Relaxed structures: Na4Cl3Br

Biaxial strain was applied to Na4Cl3Br in the (100) plane. Positive strain is tensile. The atoms and the rest of the lattice relaxed, so that the only stress is the imposed one.

Na4Cl3Br (I4/mmm), -0.75% biaxial strain in the (100) plane, relaxed in PBE (VASP):
{"group": "Immm", "cell": {"a": 5.738, "b": 5.803, "c": 11.448}, "sites": [["Br", "2a", 0, 0, 0], ["Cl", "2c", 0, 0, 0.5], ["Cl", "4j", 0, 0.5, 0.2499], ["Na", "2b", 0, 0.5, 0.5], ["Na", "2d", 0, 0.5, 0], ["Na", "4i", 0, 0, 0.2576]]}

Na4Cl3Br (I4/mmm), +0.75% biaxial strain in the (100) plane, relaxed in PBE (VASP):
{"group": "Immm", "cell": {"a": 5.76, "b": 5.825, "c": 11.621}, "sites": [["Br", "2a", 0, 0, 0], ["Cl", "2c", 0, 0, 0.5], ["Cl", "4j", 0, 0.5, 0.2499], ["Na", "2b", 0, 0.5, 0.5], ["Na", "2d", 0, 0.5, 0], ["Na", "4i", 0, 0, 0.2578]]}

Na4Cl3Br (I4/mmm), +1.5% biaxial strain in the (100) plane, relaxed in PBE (VASP):
{"group": "Immm", "cell": {"a": 5.74, "b": 5.868, "c": 11.708}, "sites": [["Br", "2a", 0, 0, 0], ["Cl", "2c", 0, 0, 0.5], ["Cl", "4j", 0, 0.5, 0.2499], ["Na", "2b", 0, 0.5, 0.5], ["Na", "2d", 0, 0.5, 0], ["Na", "4i", 0, 0, 0.2579]]}

Na4Cl3Br (I4/mmm), +1.5% biaxial strain in the (100) plane, other dimensions held, relaxed in PBE (VASP):
{"group": "Immm", "cell": {"a": 5.781, "b": 5.868, "c": 11.708}, "sites": [["Br", "2a", 0, 0, 0], ["Cl", "2c", 0, 0, 0.5], ["Cl", "4j", 0, 0.5, 0.2499], ["Na", "2b", 0, 0.5, 0.5], ["Na", "2d", 0, 0.5, 0], ["Na", "4i", 0, 0, 0.2579]]}
